Relaxed structures: CuGaTe2

A uniaxial stress strained CuGaTe2 along [100]. Positive strain is tensile. The atoms and the rest of the lattice relaxed, so that the only stress is the imposed one.

CuGaTe2 (I-42d), relaxed in LDA (our DFT code):
{"group": "I-42d", "cell": {"a": 5.921, "c": 11.83}, "sites": [["Cu", "4a", 0, 0, 0], ["Ga", "4b", 0, 0, 0.5], ["Te", "8d", 0.2347, 0.75, 0.125]]}

CuGaTe2 (I-42d), -1.5% uniaxial strain along [100], relaxed in HSE06 (our DFT code):
{"group": "I2_12_12_1", "cell": {"a": 5.973, "b": 6.094, "c": 12.094}, "sites": [["Cu", "4c", 0, 0.25, 0.6247], ["Ga", "4c", 0, 0.25, 0.1252], ["Te", "4a", 0.2422, 0, 0.75], ["Te", "4b", 0.25, 0.4937, 0.5]]}

CuGaTe2 (I-42d), -1.5% uniaxial strain along [100], relaxed in PBEsol (VASP):
{"group": "I2_12_12_1", "cell": {"a": 5.898, "b": 6.021, "c": 12.026}, "sites": [["Cu", "4c", 0, 0.25, 0.6249], ["Ga", "4c", 0, 0.25, 0.1251], ["Te", "4a", 0.2348, 0, 0.75], ["Te", "4b", 0.25, 0.486, 0.5]]}

CuGaTe2 (I-42d), -1.5% uniaxial strain along [100], relaxed in r2SCAN (our DFT code):
{"group": "I2_12_12_1", "cell": {"a": 5.941, "b": 6.064, "c": 12.083}, "sites": [["Cu", "4c", 0, 0.25, 0.6249], ["Ga", "4c", 0, 0.25, 0.1251], ["Te", "4a", 0.2379, 0, 0.75], ["Te", "4b", 0.25, 0.4891, 0.5]]}

CuGaTe2 (I-42d), -1.5% uniaxial strain along [100], relaxed in LDA (our DFT code):
{"group": "I2_12_12_1", "cell": {"a": 5.832, "b": 5.954, "c": 11.894}, "sites": [["Cu", "4c", 0, 0.25, 0.6249], ["Ga", "4c", 0, 0.25, 0.1251], ["Te", "4a", 0.2339, 0, 0.75], ["Te", "4b", 0.25, 0.485, 0.5]]}

CuGaTe2 (I-42d), +1.5% uniaxial strain along [100], relaxed in HSE06 (our DFT code):
{"group": "I2_12_12_1", "cell": {"a": 6.034, "b": 6.155, "c": 11.967}, "sites": [["Cu", "4c", 0, 0.25, 0.6247], ["Ga", "4c", 0, 0.25, 0.1253], ["Te", "4a", 0.243, 0.5, 0.75], ["Te", "4b", 0.25, 0.0054, 0.5]]}

CuGaTe2 (I-42d), +1.5% uniaxial strain along [100], relaxed in PBEsol (VASP):
{"group": "I2_12_12_1", "cell": {"a": 5.956, "b": 6.078, "c": 11.897}, "sites": [["Cu", "4c", 0, 0.25, 0.6249], ["Ga", "4c", 0, 0.25, 0.1251], ["Te", "4a", 0.2352, 0.5, 0.75], ["Te", "4b", 0.25, 0.0135, 0.5]]}

CuGaTe2 (I-42d), +1.5% uniaxial strain along [100], relaxed in r2SCAN (our DFT code):
{"group": "I2_12_12_1", "cell": {"a": 6.001, "b": 6.122, "c": 11.957}, "sites": [["Cu", "4c", 0, 0.25, 0.6248], ["Ga", "4c", 0, 0.25, 0.1252], ["Te", "4a", 0.2384, 0.5, 0.75], ["Te", "4b", 0.25, 0.0103, 0.5]]}

CuGaTe2 (I-42d), +1.5% uniaxial strain along [100], relaxed in LDA (our DFT code):
{"group": "I2_12_12_1", "cell": {"a": 5.888, "b": 6.009, "c": 11.767}, "sites": [["Cu", "4c", 0, 0.25, 0.6249], ["Ga", "4c", 0, 0.25, 0.1251], ["Te", "4a", 0.2343, 0.5, 0.75], ["Te", "4b", 0.25, 0.0145, 0.5]]}

CuGaTe2 (I-42d), +3% uniaxial strain along [100], relaxed in HSE06 (our DFT code):
{"group": "I2_12_12_1", "cell": {"a": 6.006, "b": 6.246, "c": 11.907}, "sites": [["Cu", "4c", 0, 0.25, 0.6244], ["Ga", "4c", 0, 0.25, 0.1255], ["Te", "4a", 0.2426, 0.5, 0.75], ["Te", "4b", 0.25, 0.0041, 0.5]]}

CuGaTe2 (I-42d), +3% uniaxial strain along [100], relaxed in PBEsol (VASP):
{"group": "I2_12_12_1", "cell": {"a": 5.925, "b": 6.168, "c": 11.836}, "sites": [["Cu", "4c", 0, 0.25, 0.6247], ["Ga", "4c", 0, 0.25, 0.1253], ["Te", "4a", 0.2347, 0.5, 0.75], ["Te", "4b", 0.25, 0.0126, 0.5]]}

CuGaTe2 (I-42d), +3% uniaxial strain along [100], relaxed in r2SCAN (our DFT code):
{"group": "I2_12_12_1", "cell": {"a": 5.971, "b": 6.213, "c": 11.898}, "sites": [["Cu", "4c", 0, 0.25, 0.6247], ["Ga", "4c", 0, 0.25, 0.1253], ["Te", "4a", 0.238, 0.5, 0.75], ["Te", "4b", 0.25, 0.0093, 0.5]]}

CuGaTe2 (I-42d), +3% uniaxial strain along [100], relaxed in LDA (our DFT code):
{"group": "I2_12_12_1", "cell": {"a": 5.857, "b": 6.098, "c": 11.707}, "sites": [["Cu", "4c", 0, 0.25, 0.6248], ["Ga", "4c", 0, 0.25, 0.1252], ["Te", "4a", 0.2338, 0.5, 0.75], ["Te", "4b", 0.25, 0.0137, 0.5]]}

CuGaTe2 (I-42d), +3% uniaxial strain along [100], other dimensions held, relaxed in HSE06 (our DFT code):
{"group": "I2_12_12_1", "cell": {"a": 6.064, "b": 6.246, "c": 12.032}, "sites": [["Cu", "4c", 0, 0.25, 0.6246], ["Ga", "4c", 0, 0.25, 0.1254], ["Te", "4a", 0.2437, 0.5, 0.75], ["Te", "4b", 0.25, 0.0039, 0.5]]}

CuGaTe2 (I-42d), +3% uniaxial strain along [100], other dimensions held, relaxed in PBEsol (VASP):
{"group": "I2_12_12_1", "cell": {"a": 5.988, "b": 6.168, "c": 11.961}, "sites": [["Cu", "4c", 0, 0.25, 0.6248], ["Ga", "4c", 0, 0.25, 0.1252], ["Te", "4a", 0.2351, 0.5, 0.75], ["Te", "4b", 0.25, 0.0129, 0.5]]}

CuGaTe2 (I-42d), +3% uniaxial strain along [100], other dimensions held, relaxed in r2SCAN (our DFT code):
{"group": "I2_12_12_1", "cell": {"a": 6.032, "b": 6.213, "c": 12.019}, "sites": [["Cu", "4c", 0, 0.25, 0.6248], ["Ga", "4c", 0, 0.25, 0.1253], ["Te", "4a", 0.2386, 0.5, 0.75], ["Te", "4b", 0.25, 0.0093, 0.5]]}

CuGaTe2 (I-42d), +3% uniaxial strain along [100], other dimensions held, relaxed in LDA (our DFT code):
{"group": "I2_12_12_1", "cell": {"a": 5.921, "b": 6.098, "c": 11.83}, "sites": [["Cu", "4c", 0, 0.25, 0.6249], ["Ga", "4c", 0, 0.25, 0.1252], ["Te", "4a", 0.2341, 0.5, 0.75], ["Te", "4b", 0.25, 0.0141, 0.5]]}
